Relaxed structures: B2Te5

In B2Te5, one Te atom in 20 (4-fold site) was replaced by As or Sb. All runs used one cell of 28 atoms, in which the atoms and the lattice relaxed.

As substituting for Te (4-fold site) in B2Te5 (I4/m), 1 in 20, spin-polarized, relaxed in PBE:
{"group": "I4/m", "cell": {"a": 11.168, "c": 12.306}, "sites": [["As", "2a", 0, 0, 0], ["B", "16i", 0.2485, 0.2485, 0.1245], ["Te", "2b", 0, 0, 0.5], ["Te", "4d", 0, 0.5, 0.25], ["Te", "8h", 0.0968, 0.7556, 0], ["Te", "8h", 0.0997, 0.7445, 0.5], ["Te", "16i", 0.0987, 0.2457, 0.2514]]}

Sb substituting for Te (4-fold site) in B2Te5 (I4/m), 1 in 20, spin-polarized, relaxed in PBE:
{"group": "I4/m", "cell": {"a": 11.277, "c": 12.296}, "sites": [["B", "16i", 0.2482, 0.2494, 0.3753], ["Sb", "2a", 0, 0, 0], ["Te", "2b", 0, 0, 0.5], ["Te", "4d", 0, 0.5, 0.25], ["Te", "8h", 0.0991, 0.748, 0.5], ["Te", "8h", 0.1008, 0.7434, 0], ["Te", "16i", 0.0996, 0.247, 0.2482]]}
